Relaxed structures: SrTiPt2Ga

Biaxial strain was applied to SrTiPt2Ga in the (001) plane. Positive strain is tensile. The atoms and the rest of the lattice relaxed, so that the only stress is the imposed one.

SrTiPt2Ga (I-4m2), relaxed in LDA (GPAW):
{"group": "I-4m2", "cell": {"a": 4.105, "c": 11.376}, "sites": [["Ga", "2d", 0, 0.5, 0.75], ["Pt", "4e", 0, 0, 0.3839], ["Sr", "2a", 0, 0, 0], ["Ti", "2c", 0, 0.5, 0.25]]}

SrTiPt2Ga (I-4m2), relaxed in r2SCAN-L (VASP):
{"group": "I-4m2", "cell": {"a": 4.172, "c": 11.688}, "sites": [["Ga", "2d", 0, 0.5, 0.75], ["Pt", "4e", 0, 0, 0.3828], ["Sr", "2a", 0, 0, 0], ["Ti", "2c", 0, 0.5, 0.25]]}

SrTiPt2Ga (I-4m2), relaxed in LAK (VASP):
{"group": "I-4m2", "cell": {"a": 4.197, "c": 11.825}, "sites": [["Ga", "2d", 0, 0.5, 0.75], ["Pt", "4e", 0, 0, 0.3819], ["Sr", "2a", 0, 0, 0], ["Ti", "2c", 0, 0.5, 0.25]]}

SrTiPt2Ga (I-4m2), relaxed in HISS (our DFT code):
{"group": "I-4m2", "cell": {"a": 4.166, "c": 11.513}, "sites": [["Ga", "2d", 0, 0.5, 0.75], ["Pt", "4e", 0, 0, 0.3818], ["Sr", "2a", 0, 0, 0], ["Ti", "2c", 0, 0.5, 0.25]]}

SrTiPt2Ga (I-4m2), -0.5% biaxial strain in the (001) plane, relaxed in r2SCAN (our DFT code):
{"group": "I-4m2", "cell": {"a": 4.148, "c": 11.634}, "sites": [["Ga", "2d", 0, 0.5, 0.75], ["Pt", "4e", 0, 0, 0.383], ["Sr", "2a", 0, 0, 0], ["Ti", "2c", 0, 0.5, 0.25]]}

SrTiPt2Ga (I-4m2), -0.5% biaxial strain in the (001) plane, relaxed in PBEsol (our DFT code):
{"group": "I-4m2", "cell": {"a": 4.112, "c": 11.572}, "sites": [["Ga", "2d", 0, 0.5, 0.75], ["Pt", "4e", 0, 0, 0.3841], ["Sr", "2a", 0, 0, 0], ["Ti", "2c", 0, 0.5, 0.25]]}

SrTiPt2Ga (I-4m2), -0.5% biaxial strain in the (001) plane, relaxed in r2SCAN-L (VASP):
{"group": "I-4m2", "cell": {"a": 4.151, "c": 11.752}, "sites": [["Ga", "2d", 0, 0.5, 0.75], ["Pt", "4e", 0, 0, 0.3832], ["Sr", "2a", 0, 0, 0], ["Ti", "2c", 0, 0.5, 0.25]]}

SrTiPt2Ga (I-4m2), -0.5% biaxial strain in the (001) plane, relaxed in LAK (VASP):
{"group": "I-4m2", "cell": {"a": 4.176, "c": 11.884}, "sites": [["Ga", "2d", 0, 0.5, 0.75], ["Pt", "4e", 0, 0, 0.3821], ["Sr", "2a", 0, 0, 0], ["Ti", "2c", 0, 0.5, 0.25]]}

SrTiPt2Ga (I-4m2), -0.5% biaxial strain in the (001) plane, relaxed in HISS (our DFT code):
{"group": "I-4m2", "cell": {"a": 4.145, "c": 11.584}, "sites": [["Ga", "2d", 0, 0.5, 0.75], ["Pt", "4e", 0, 0, 0.382], ["Sr", "2a", 0, 0, 0], ["Ti", "2c", 0, 0.5, 0.25]]}

SrTiPt2Ga (I-4m2), -0.5% biaxial strain in the (001) plane, relaxed in HSE06 (our DFT code):
{"group": "I-4m2", "cell": {"a": 4.154, "c": 11.615}, "sites": [["Ga", "2d", 0, 0.5, 0.75], ["Pt", "4e", 0, 0, 0.3825], ["Sr", "2a", 0, 0, 0], ["Ti", "2c", 0, 0.5, 0.25]]}

SrTiPt2Ga (I-4m2), -1% biaxial strain in the (001) plane, relaxed in r2SCAN (our DFT code):
{"group": "I-4m2", "cell": {"a": 4.127, "c": 11.696}, "sites": [["Ga", "2d", 0, 0.5, 0.75], ["Pt", "4e", 0, 0, 0.3833], ["Sr", "2a", 0, 0, 0], ["Ti", "2c", 0, 0.5, 0.25]]}

SrTiPt2Ga (I-4m2), -1% biaxial strain in the (001) plane, relaxed in PBEsol (our DFT code):
{"group": "I-4m2", "cell": {"a": 4.091, "c": 11.633}, "sites": [["Ga", "2d", 0, 0.5, 0.75], ["Pt", "4e", 0, 0, 0.3844], ["Sr", "2a", 0, 0, 0], ["Ti", "2c", 0, 0.5, 0.25]]}

SrTiPt2Ga (I-4m2), -1% biaxial strain in the (001) plane, relaxed in r2SCAN-L (VASP):
{"group": "I-4m2", "cell": {"a": 4.13, "c": 11.817}, "sites": [["Ga", "2d", 0, 0.5, 0.75], ["Pt", "4e", 0, 0, 0.3835], ["Sr", "2a", 0, 0, 0], ["Ti", "2c", 0, 0.5, 0.25]]}

SrTiPt2Ga (I-4m2), -1% biaxial strain in the (001) plane, relaxed in LAK (VASP):
{"group": "I-4m2", "cell": {"a": 4.155, "c": 11.947}, "sites": [["Ga", "2d", 0, 0.5, 0.75], ["Pt", "4e", 0, 0, 0.3823], ["Sr", "2a", 0, 0, 0], ["Ti", "2c", 0, 0.5, 0.25]]}

SrTiPt2Ga (I-4m2), -1% biaxial strain in the (001) plane, relaxed in HISS (our DFT code):
{"group": "I-4m2", "cell": {"a": 4.125, "c": 11.656}, "sites": [["Ga", "2d", 0, 0.5, 0.75], ["Pt", "4e", 0, 0, 0.3821], ["Sr", "2a", 0, 0, 0], ["Ti", "2c", 0, 0.5, 0.25]]}

SrTiPt2Ga (I-4m2), -1% biaxial strain in the (001) plane, relaxed in HSE06 (our DFT code):
{"group": "I-4m2", "cell": {"a": 4.133, "c": 11.685}, "sites": [["Ga", "2d", 0, 0.5, 0.75], ["Pt", "4e", 0, 0, 0.3826], ["Sr", "2a", 0, 0, 0], ["Ti", "2c", 0, 0.5, 0.25]]}

SrTiPt2Ga (I-4m2), -1.5% biaxial strain in the (001) plane, relaxed in r2SCAN (our DFT code):
{"group": "I-4m2", "cell": {"a": 4.106, "c": 11.759}, "sites": [["Ga", "2d", 0, 0.5, 0.75], ["Pt", "4e", 0, 0, 0.3835], ["Sr", "2a", 0, 0, 0], ["Ti", "2c", 0, 0.5, 0.25]]}

SrTiPt2Ga (I-4m2), -1.5% biaxial strain in the (001) plane, relaxed in PBEsol (our DFT code):
{"group": "I-4m2", "cell": {"a": 4.071, "c": 11.694}, "sites": [["Ga", "2d", 0, 0.5, 0.75], ["Pt", "4e", 0, 0, 0.3847], ["Sr", "2a", 0, 0, 0], ["Ti", "2c", 0, 0.5, 0.25]]}

SrTiPt2Ga (I-4m2), -1.5% biaxial strain in the (001) plane, relaxed in LDA (GPAW):
{"group": "I-4m2", "cell": {"a": 4.044, "c": 11.569}, "sites": [["Ga", "2d", 0, 0.5, 0.75], ["Pt", "4e", 0, 0, 0.3849], ["Sr", "2a", 0, 0, 0], ["Ti", "2c", 0, 0.5, 0.25]]}

SrTiPt2Ga (I-4m2), -1.5% biaxial strain in the (001) plane, relaxed in r2SCAN-L (VASP):
{"group": "I-4m2", "cell": {"a": 4.11, "c": 11.882}, "sites": [["Ga", "2d", 0, 0.5, 0.75], ["Pt", "4e", 0, 0, 0.3838], ["Sr", "2a", 0, 0, 0], ["Ti", "2c", 0, 0.5, 0.25]]}

SrTiPt2Ga (I-4m2), -1.5% biaxial strain in the (001) plane, relaxed in LAK (VASP):
{"group": "I-4m2", "cell": {"a": 4.134, "c": 12.015}, "sites": [["Ga", "2d", 0, 0.5, 0.75], ["Pt", "4e", 0, 0, 0.3824], ["Sr", "2a", 0, 0, 0], ["Ti", "2c", 0, 0.5, 0.25]]}

SrTiPt2Ga (I-4m2), -1.5% biaxial strain in the (001) plane, relaxed in HISS (our DFT code):
{"group": "I-4m2", "cell": {"a": 4.104, "c": 11.729}, "sites": [["Ga", "2d", 0, 0.5, 0.75], ["Pt", "4e", 0, 0, 0.3822], ["Sr", "2a", 0, 0, 0], ["Ti", "2c", 0, 0.5, 0.25]]}

SrTiPt2Ga (I-4m2), -1.5% biaxial strain in the (001) plane, relaxed in HSE06 (our DFT code):
{"group": "I-4m2", "cell": {"a": 4.112, "c": 11.755}, "sites": [["Ga", "2d", 0, 0.5, 0.75], ["Pt", "4e", 0, 0, 0.3828], ["Sr", "2a", 0, 0, 0], ["Ti", "2c", 0, 0.5, 0.25]]}

SrTiPt2Ga (I-4m2), -1.5% biaxial strain in the (001) plane, other dimensions held, relaxed in r2SCAN (our DFT code):
{"group": "I-4m2", "cell": {"a": 4.106, "c": 11.572}, "sites": [["Ga", "2d", 0, 0.5, 0.75], ["Pt", "4e", 0, 0, 0.3838], ["Sr", "2a", 0, 0, 0], ["Ti", "2c", 0, 0.5, 0.25]]}

SrTiPt2Ga (I-4m2), -1.5% biaxial strain in the (001) plane, other dimensions held, relaxed in PBEsol (our DFT code):
{"group": "I-4m2", "cell": {"a": 4.071, "c": 11.511}, "sites": [["Ga", "2d", 0, 0.5, 0.75], ["Pt", "4e", 0, 0, 0.3848], ["Sr", "2a", 0, 0, 0], ["Ti", "2c", 0, 0.5, 0.25]]}

SrTiPt2Ga (I-4m2), -1.5% biaxial strain in the (001) plane, other dimensions held, relaxed in r2SCAN-L (VASP):
{"group": "I-4m2", "cell": {"a": 4.11, "c": 11.688}, "sites": [["Ga", "2d", 0, 0.5, 0.75], ["Pt", "4e", 0, 0, 0.3841], ["Sr", "2a", 0, 0, 0], ["Ti", "2c", 0, 0.5, 0.25]]}

SrTiPt2Ga (I-4m2), -1.5% biaxial strain in the (001) plane, other dimensions held, relaxed in LAK (VASP):
{"group": "I-4m2", "cell": {"a": 4.134, "c": 11.824}, "sites": [["Ga", "2d", 0, 0.5, 0.75], ["Pt", "4e", 0, 0, 0.3833], ["Sr", "2a", 0, 0, 0], ["Ti", "2c", 0, 0.5, 0.25]]}

SrTiPt2Ga (I-4m2), -1.5% biaxial strain in the (001) plane, other dimensions held, relaxed in HISS (our DFT code):
{"group": "I-4m2", "cell": {"a": 4.104, "c": 11.515}, "sites": [["Ga", "2d", 0, 0.5, 0.75], ["Pt", "4e", 0, 0, 0.383], ["Sr", "2a", 0, 0, 0], ["Ti", "2c", 0, 0.5, 0.25]]}

SrTiPt2Ga (I-4m2), -1.5% biaxial strain in the (001) plane, other dimensions held, relaxed in HSE06 (our DFT code):
{"group": "I-4m2", "cell": {"a": 4.112, "c": 11.547}, "sites": [["Ga", "2d", 0, 0.5, 0.75], ["Pt", "4e", 0, 0, 0.3834], ["Sr", "2a", 0, 0, 0], ["Ti", "2c", 0, 0.5, 0.25]]}
